Relaxed structures: Co4Pt3

Films of Co4Pt3 with (100) faces were cut to different thicknesses. Each has the bulk's composition, and bare surfaces. Indices refer to the conventional cell of the ordered crystal (I4/mmm). On the cubic axes of the simpler crystal in which Co and Pt aren't told apart, (100) is of the type {110}. The in-plane lattice was held at the bulk's, and all atoms relaxed.

The (100) surface of Co4Pt3 (I4/mmm), 4.0 Å film, spin-polarized, relaxed in r2SCAN:
21
Lattice="25.2425 0 0 0 2.6725 0 0 0 15.6566" pbc="T T F"
Pt 12.621 1.336 6.064
Pt 5.613 1.336 6.538
Pt 19.629 1.336 6.538
Co 2.007 1.336 6.741
Co 9.721 1.336 6.693
Co 15.522 1.336 6.693
Co 23.235 1.336 6.741
Pt 0 0 7.828
Co 3.751 0 7.828
Pt 7.805 0 7.828
Co 11.35 0 7.828
Co 13.892 0 7.828
Pt 17.438 0 7.828
Co 21.491 0 7.828
Co 2.007 1.336 8.915
Co 23.235 1.336 8.915
Co 9.721 1.336 8.963
Co 15.522 1.336 8.963
Pt 5.613 1.336 9.119
Pt 19.629 1.336 9.119
Pt 12.621 1.336 9.593

The (100) surface of Co4Pt3 (I4/mmm), 4.0 Å film, spin-polarized, relaxed in PBEsol:
21
Lattice="25.0323 0 0 0 2.6517 0 0 0 15.6566" pbc="T T F"
Pt 12.516 1.326 6.068
Pt 5.592 1.326 6.551
Pt 19.44 1.326 6.551
Co 2.005 1.326 6.747
Co 9.657 1.326 6.693
Co 15.375 1.326 6.693
Co 23.027 1.326 6.747
Pt 0 0 7.828
Co 3.719 0 7.828
Pt 7.759 0 7.828
Co 11.268 0 7.828
Co 13.765 0 7.828
Pt 17.273 0 7.828
Co 21.314 0 7.828
Co 2.005 1.326 8.909
Co 23.027 1.326 8.909
Co 9.657 1.326 8.964
Co 15.375 1.326 8.964
Pt 5.592 1.326 9.106
Pt 19.44 1.326 9.106
Pt 12.516 1.326 9.589

The (100) surface of Co4Pt3 (I4/mmm), 5.3 Å film, spin-polarized, relaxed in r2SCAN (doubtful: the cells may differ in a second way, such as a distortion that only some of them made, so their differences needn't come from the stated change):
28
Lattice="25.2425 0 0 0 2.6725 0 0 0 16.9848" pbc="T T F"
Pt 12.621 1.336 6.312
Co 10.053 1.336 6.44
Co 15.19 1.336 6.44
Pt 7.911 0 6.776
Pt 17.331 0 6.776
Co 2.223 1.336 6.8
Co 23.019 1.336 6.8
Pt 0 0 7.054
Pt 5.578 1.336 7.505
Pt 19.664 1.336 7.505
Co 11.274 0 8.046
Co 13.968 0 8.046
Co 3.493 0 8.317
Co 21.75 0 8.317
Co 9.129 1.336 8.668
Co 16.114 1.336 8.668
Co 1.347 1.336 8.938
Co 23.895 1.336 8.938
Pt 7.043 0 9.48
Pt 18.199 0 9.48
Pt 12.621 1.336 9.931
Co 10.398 0 10.185
Co 14.844 0 10.185
Pt 4.71 1.336 10.209
Pt 20.533 1.336 10.209
Co 2.569 0 10.545
Co 22.674 0 10.545
Pt 0 0 10.672

The (100) surface of Co4Pt3 (I4/mmm), 5.3 Å film, spin-polarized, relaxed in PBEsol (doubtful: the cells may differ in a second way, such as a distortion that only some of them made, so their differences needn't come from the stated change):
28
Lattice="25.0323 0 0 0 2.6517 0 0 0 16.9848" pbc="T T F"
Pt 12.516 1.326 6.395
Co 9.942 1.326 6.47
Co 15.09 1.326 6.47
Co 2.178 1.326 6.719
Co 22.854 1.326 6.719
Pt 7.854 0 6.876
Pt 17.178 0 6.876
Pt 0 0 7.033
Pt 5.523 1.326 7.483
Pt 19.51 1.326 7.483
Co 11.158 0 8.091
Co 13.874 0 8.091
Co 3.389 0 8.264
Co 21.643 0 8.264
Co 9.127 1.326 8.721
Co 15.905 1.326 8.721
Co 1.358 1.326 8.893
Co 23.675 1.326 8.893
Pt 6.994 0 9.502
Pt 18.039 0 9.502
Pt 12.516 1.326 9.952
Pt 4.662 1.326 10.109
Pt 20.37 1.326 10.109
Co 10.338 0 10.265
Co 14.694 0 10.265
Co 2.574 0 10.515
Co 22.458 0 10.515
Pt 0 0 10.59

The (100) surface of Co4Pt3 (I4/mmm), 6.6 Å film, spin-polarized, relaxed in r2SCAN:
35
Lattice="25.2425 0 0 0 2.6725 0 0 0 18.3131" pbc="T T F"
Pt 4.914 1.336 6.473
Pt 20.329 1.336 6.473
Pt 12.621 1.336 6.576
Co 2.071 1.336 6.693
Co 23.172 1.336 6.693
Co 9.22 1.336 6.797
Co 16.022 1.336 6.797
Pt 0 0 7.406
Pt 7.197 0 7.415
Pt 18.045 0 7.415
Co 10.746 0 7.917
Co 14.497 0 7.917
Co 3.416 0 8.015
Co 21.827 0 8.015
Co 1.561 1.336 9.157
Pt 5.41 1.336 9.157
Co 8.804 1.336 9.157
Pt 12.621 1.336 9.157
Co 16.439 1.336 9.157
Pt 19.833 1.336 9.157
Co 23.682 1.336 9.157
Co 3.416 0 10.299
Co 21.827 0 10.299
Co 10.746 0 10.396
Co 14.497 0 10.396
Pt 0 0 10.907
Pt 7.197 0 10.898
Pt 18.045 0 10.898
Co 9.22 1.336 11.516
Co 16.022 1.336 11.516
Co 2.071 1.336 11.62
Co 23.172 1.336 11.62
Pt 12.621 1.336 11.737
Pt 4.914 1.336 11.84
Pt 20.329 1.336 11.84

The (100) surface of Co4Pt3 (I4/mmm), 6.6 Å film, spin-polarized, relaxed in PBEsol:
35
Lattice="25.0323 0 0 0 2.6517 0 0 0 18.3131" pbc="T T F"
Pt 4.918 1.326 6.514
Pt 20.114 1.326 6.514
Pt 12.516 1.326 6.601
Co 2.009 1.326 6.698
Co 23.024 1.326 6.698
Co 9.159 1.326 6.777
Co 15.873 1.326 6.777
Pt 0 0 7.499
Pt 7.164 0 7.486
Pt 17.868 0 7.486
Co 10.647 0 7.928
Co 14.386 0 7.928
Co 3.355 0 8.004
Co 21.677 0 8.004
Co 1.615 1.326 9.157
Pt 5.338 1.326 9.157
Co 8.804 1.326 9.157
Pt 12.516 1.326 9.157
Co 16.229 1.326 9.157
Pt 19.695 1.326 9.157
Co 23.417 1.326 9.157
Co 3.355 0 10.309
Co 21.677 0 10.309
Co 10.647 0 10.386
Co 14.386 0 10.386
Pt 0 0 10.815
Pt 7.164 0 10.827
Pt 17.868 0 10.827
Co 9.159 1.326 11.536
Co 15.873 1.326 11.536
Co 2.009 1.326 11.615
Co 23.024 1.326 11.615
Pt 12.516 1.326 11.712
Pt 4.918 1.326 11.799
Pt 20.114 1.326 11.799
